Relaxed structures: Bi2SnO5

In Bi2SnO5, a fraction x of the Sn atoms was replaced by Si. Every composition used one cell of 16 atoms with 2 of these sites, and the atoms and the lattice relaxed.

Bi2SnO5 (Cmc21), relaxed in HSE06 (VASP):
{"group": "Cmc2_1", "cell": {"a": 16.606, "b": 5.65, "c": 5.572}, "sites": [["Bi", "8b", 0.1726, 0.2027, 0.9821], ["O", "4a", 0, 0.3911, 0.1893], ["O", "8b", 0.0996, 0.141, 0.6124], ["O", "8b", 0.2443, 0.0341, 0.278], ["Sn", "4a", 0, 0.2961, 0.5285]]}

Bi4SnSiO10 (Cm), relaxed in HSE06 (VASP):
{"group": "Cm", "cell": {"a": 5.566, "b": 16.02, "c": 5.509, "beta": 91.62}, "sites": [["Bi", "4b", 0.2074, 0.172, 0.4801], ["Bi", "4b", 0.291, 0.3334, 0.9695], ["O", "2a", 0.1007, 0.5, 0.2633], ["O", "2a", 0.4547, 0, 0.7149], ["O", "4b", 0.0115, 0.2457, 0.763], ["O", "4b", 0.1553, 0.1039, 0.0891], ["O", "4b", 0.3467, 0.4147, 0.6057], ["O", "4b", 0.4514, 0.2567, 0.2729], ["Si", "2a", 0.1994, 0.5, 0.5491], ["Sn", "2a", 0.3185, 0, 0.0379]]}

Bi2SiO5 (Cmc21), relaxed in HSE06 (VASP):
{"group": "Cmc2_1", "cell": {"a": 15.303, "b": 5.488, "c": 5.357}, "sites": [["Bi", "8b", 0.166, 0.2167, 0.9774], ["O", "4a", 0, 0.4813, 0.2912], ["O", "8b", 0.0902, 0.1731, 0.5729], ["O", "8b", 0.248, 0.0173, 0.2587], ["Si", "4a", 0, 0.323, 0.5536]]}
